Relaxed structures: Sn2S3

Biaxial strain was applied to Sn2S3 in the (001) plane. Positive strain is tensile. The atoms and the rest of the lattice relaxed, so that the only stress is the imposed one.

Sn2S3 (Pnma), relaxed in r2SCAN+rVV10 (our DFT code):
{"group": "Pnma", "cell": {"a": 8.971, "b": 3.76, "c": 14.079}, "sites": [["S", "4c", 0.0199, 0.25, 0.6065], ["S", "4c", 0.1632, 0.25, 0.0041], ["S", "4c", 0.2154, 0.75, 0.7878], ["Sn", "4c", 0.0211, 0.25, 0.8318], ["Sn", "4c", 0.163, 0.25, 0.4483]]}

Sn2S3 (Pnma), relaxed in LDA (CP2K):
{"group": "Pnma", "cell": {"a": 8.64, "b": 3.747, "c": 13.669}, "sites": [["S", "4c", 0.0174, 0.25, 0.6089], ["S", "4c", 0.1536, 0.25, 0.0069], ["S", "4c", 0.2061, 0.75, 0.7837], ["Sn", "4c", 0.0035, 0.25, 0.8284], ["Sn", "4c", 0.1697, 0.25, 0.4477]]}

Sn2S3 (Pnma), -0.5% biaxial strain in the (001) plane, relaxed in r2SCAN+rVV10 (our DFT code):
{"group": "Pnma", "cell": {"a": 8.927, "b": 3.741, "c": 14.158}, "sites": [["S", "4c", 0.0214, 0.25, 0.6063], ["S", "4c", 0.1622, 0.25, 0.003], ["S", "4c", 0.2154, 0.75, 0.7878], ["Sn", "4c", 0.0196, 0.25, 0.8317], ["Sn", "4c", 0.1628, 0.25, 0.4476]]}

Sn2S3 (Pnma), -0.5% biaxial strain in the (001) plane, relaxed in rVV10 (our DFT code):
{"group": "Pnma", "cell": {"a": 8.99, "b": 3.838, "c": 14.15}, "sites": [["S", "4c", 0.0177, 0.25, 0.6078], ["S", "4c", 0.1579, 0.25, 0.0062], ["S", "4c", 0.2096, 0.75, 0.7857], ["Sn", "4c", 0.0095, 0.25, 0.8289], ["Sn", "4c", 0.1677, 0.25, 0.4483]]}

Sn2S3 (Pnma), -0.5% biaxial strain in the (001) plane, relaxed in LDA (CP2K):
{"group": "Pnma", "cell": {"a": 8.597, "b": 3.728, "c": 13.738}, "sites": [["S", "4c", 0.0189, 0.25, 0.6087], ["S", "4c", 0.1525, 0.25, 0.0058], ["S", "4c", 0.206, 0.75, 0.7836], ["Sn", "4c", 0.0018, 0.25, 0.828], ["Sn", "4c", 0.1696, 0.25, 0.447]]}

Sn2S3 (Pnma), -1% biaxial strain in the (001) plane, relaxed in r2SCAN+rVV10 (our DFT code):
{"group": "Pnma", "cell": {"a": 8.882, "b": 3.722, "c": 14.239}, "sites": [["S", "4c", 0.0231, 0.25, 0.606], ["S", "4c", 0.1612, 0.25, 0.0019], ["S", "4c", 0.2152, 0.75, 0.7878], ["Sn", "4c", 0.0181, 0.25, 0.8316], ["Sn", "4c", 0.1625, 0.25, 0.4469]]}

Sn2S3 (Pnma), -1% biaxial strain in the (001) plane, relaxed in rVV10 (our DFT code):
{"group": "Pnma", "cell": {"a": 8.945, "b": 3.819, "c": 14.227}, "sites": [["S", "4c", 0.0193, 0.25, 0.6076], ["S", "4c", 0.157, 0.25, 0.005], ["S", "4c", 0.2095, 0.75, 0.7856], ["Sn", "4c", 0.0079, 0.25, 0.8286], ["Sn", "4c", 0.1674, 0.25, 0.4475]]}

Sn2S3 (Pnma), -1% biaxial strain in the (001) plane, relaxed in LDA (CP2K):
{"group": "Pnma", "cell": {"a": 8.554, "b": 3.71, "c": 13.805}, "sites": [["S", "4c", 0.0204, 0.25, 0.6086], ["S", "4c", 0.1514, 0.25, 0.0048], ["S", "4c", 0.2058, 0.75, 0.7837], ["Sn", "4c", 0, 0.75, 0.1722], ["Sn", "4c", 0.1694, 0.25, 0.4464]]}

Sn2S3 (Pnma), -1.5% biaxial strain in the (001) plane, relaxed in r2SCAN+rVV10 (our DFT code):
{"group": "Pnma", "cell": {"a": 8.837, "b": 3.703, "c": 14.327}, "sites": [["S", "4c", 0.0248, 0.25, 0.6057], ["S", "4c", 0.1602, 0.25, 0.0008], ["S", "4c", 0.2151, 0.75, 0.7879], ["Sn", "4c", 0.0166, 0.25, 0.8317], ["Sn", "4c", 0.162, 0.25, 0.4462]]}

Sn2S3 (Pnma), -1.5% biaxial strain in the (001) plane, relaxed in rVV10 (our DFT code):
{"group": "Pnma", "cell": {"a": 8.9, "b": 3.8, "c": 14.306}, "sites": [["S", "4c", 0.0209, 0.25, 0.6074], ["S", "4c", 0.1561, 0.25, 0.0038], ["S", "4c", 0.2093, 0.75, 0.7855], ["Sn", "4c", 0.0062, 0.25, 0.8284], ["Sn", "4c", 0.1671, 0.25, 0.4467]]}

Sn2S3 (Pnma), -1.5% biaxial strain in the (001) plane, relaxed in LDA (CP2K):
{"group": "Pnma", "cell": {"a": 8.51, "b": 3.691, "c": 13.883}, "sites": [["S", "4c", 0.0223, 0.25, 0.6084], ["S", "4c", 0.1506, 0.25, 0.0035], ["S", "4c", 0.2057, 0.75, 0.7835], ["Sn", "4c", 0.0016, 0.75, 0.1725], ["Sn", "4c", 0.169, 0.25, 0.4455]]}

Sn2S3 (Pnma), -1.5% biaxial strain in the (001) plane, other dimensions held, relaxed in r2SCAN+rVV10 (our DFT code):
{"group": "Pnma", "cell": {"a": 8.837, "b": 3.703, "c": 14.079}, "sites": [["S", "4c", 0.0224, 0.25, 0.6071], ["S", "4c", 0.1599, 0.25, 0.0031], ["S", "4c", 0.2137, 0.75, 0.7861], ["Sn", "4c", 0.0146, 0.25, 0.8303], ["Sn", "4c", 0.1639, 0.25, 0.4467]]}

Sn2S3 (Pnma), -1.5% biaxial strain in the (001) plane, other dimensions held, relaxed in rVV10 (our DFT code):
{"group": "Pnma", "cell": {"a": 8.9, "b": 3.8, "c": 14.078}, "sites": [["S", "4c", 0.0187, 0.25, 0.6085], ["S", "4c", 0.156, 0.25, 0.0063], ["S", "4c", 0.208, 0.75, 0.784], ["Sn", "4c", 0.0043, 0.25, 0.8277], ["Sn", "4c", 0.1686, 0.25, 0.4472]]}

Sn2S3 (Pnma), -1.5% biaxial strain in the (001) plane, other dimensions held, relaxed in LDA (CP2K):
{"group": "Pnma", "cell": {"a": 8.51, "b": 3.691, "c": 13.67}, "sites": [["S", "4c", 0.0203, 0.25, 0.6095], ["S", "4c", 0.1508, 0.25, 0.0059], ["S", "4c", 0.2044, 0.75, 0.7819], ["Sn", "4c", 0.0033, 0.75, 0.173], ["Sn", "4c", 0.1703, 0.25, 0.4458]]}
